Relaxed structures: UCo2Ni2In

The Ni and Co atoms of UCo2Ni2In were arranged in different patterns on the sites that they share. All patterns used one cell of 12 atoms with 8 of these sites, and the atoms and the lattice relaxed.

UCo2Ni2In (Imm2), relaxed in r2SCAN:
{"group": "Imm2", "cell": {"a": 4.812, "b": 4.952, "c": 6.93}, "sites": [["Co", "4d", 0, 0.2472, 0.3778], ["In", "2b", 0, 0.5, 0.7495], ["Ni", "4c", 0.2484, 0, 0.6243], ["U", "2a", 0, 0, 0.9963]]}

UCo2Ni2In (Imm2), relaxed in r2SCAN+rVV10:
{"group": "Imm2", "cell": {"a": 4.796, "b": 4.933, "c": 6.903}, "sites": [["Co", "4d", 0, 0.2472, 0.3777], ["In", "2b", 0, 0.5, 0.7496], ["Ni", "4c", 0.2484, 0, 0.6242], ["U", "2a", 0, 0, 0.9965]]}

UCo2Ni2In (C2221), relaxed in PBEsol:
{"group": "C222_1", "cell": {"a": 6.882, "b": 6.925, "c": 6.842}, "sites": [["Co", "8c", 0.1285, 0.3822, 0.1278], ["In", "4b", 0, 0.2426, 0.75], ["Ni", "8c", 0.1226, 0.1279, 0.3793], ["U", "4a", 0.2391, 0.5, 0.5]]}

UCo2Ni2In (C2221), relaxed in r2SCAN+rVV10:
{"group": "C222_1", "cell": {"a": 6.881, "b": 6.927, "c": 6.856}, "sites": [["Co", "8c", 0.1272, 0.3815, 0.1261], ["In", "4b", 0, 0.2419, 0.75], ["Ni", "8c", 0.1238, 0.1271, 0.3785], ["U", "4a", 0.2388, 0.5, 0.5]]}

UCo2Ni2In (Pm), relaxed in PBEsol:
{"group": "Pm", "cell": {"a": 4.868, "b": 4.867, "c": 6.879, "beta": 91.09}, "sites": [["Co", "1a", 0.2442, 0, 0.3742], ["Co", "1b", 0.75, 0.5, 0.8794], ["Co", "2c", 0.4982, 0.2534, 0.1245], ["In", "1a", 0.5035, 0, 0.7521], ["In", "1b", 0.9982, 0.5, 0.2483], ["Ni", "1a", 0.7487, 0, 0.3761], ["Ni", "1b", 0.2551, 0.5, 0.8748], ["Ni", "2c", 0.0004, 0.2483, 0.6242], ["U", "1a", 0.0068, 0, 0.0043], ["U", "1b", 0.5008, 0.5, 0.4956]]}

UCo2Ni2In (Pm), relaxed in r2SCAN+rVV10:
{"group": "Pm", "cell": {"a": 4.872, "b": 4.872, "c": 6.884, "beta": 91.17}, "sites": [["Co", "1a", 0.2445, 0, 0.3749], ["Co", "1b", 0.7485, 0.5, 0.8788], ["Co", "2c", 0.4987, 0.2539, 0.1245], ["In", "1a", 0.5029, 0, 0.7522], ["In", "1b", 0.9984, 0.5, 0.2481], ["Ni", "1a", 0.7497, 0, 0.3759], ["Ni", "1b", 0.2544, 0.5, 0.8754], ["Ni", "2c", 0.0005, 0.248, 0.624], ["U", "1a", 0.0064, 0, 0.0043], ["U", "1b", 0.5015, 0.5, 0.4956]]}

UCo2Ni2In (P-4m2), relaxed in PBEsol:
{"group": "P-4m2", "cell": {"a": 4.867, "c": 6.88}, "sites": [["Co", "4j", 0, 0.247, 0.8773], ["In", "2g", 0, 0.5, 0.2463], ["Ni", "4k", 0.251, 0.5, 0.6244], ["U", "1b", 0.5, 0.5, 0], ["U", "1d", 0, 0, 0.5]]}

UCo2Ni2In (P-4m2), relaxed in r2SCAN+rVV10:
{"group": "P-4m2", "cell": {"a": 4.871, "c": 6.886}, "sites": [["Co", "4j", 0, 0.2465, 0.8772], ["In", "2g", 0, 0.5, 0.2461], ["Ni", "4k", 0.2512, 0.5, 0.6241], ["U", "1b", 0.5, 0.5, 0], ["U", "1d", 0, 0, 0.5]]}
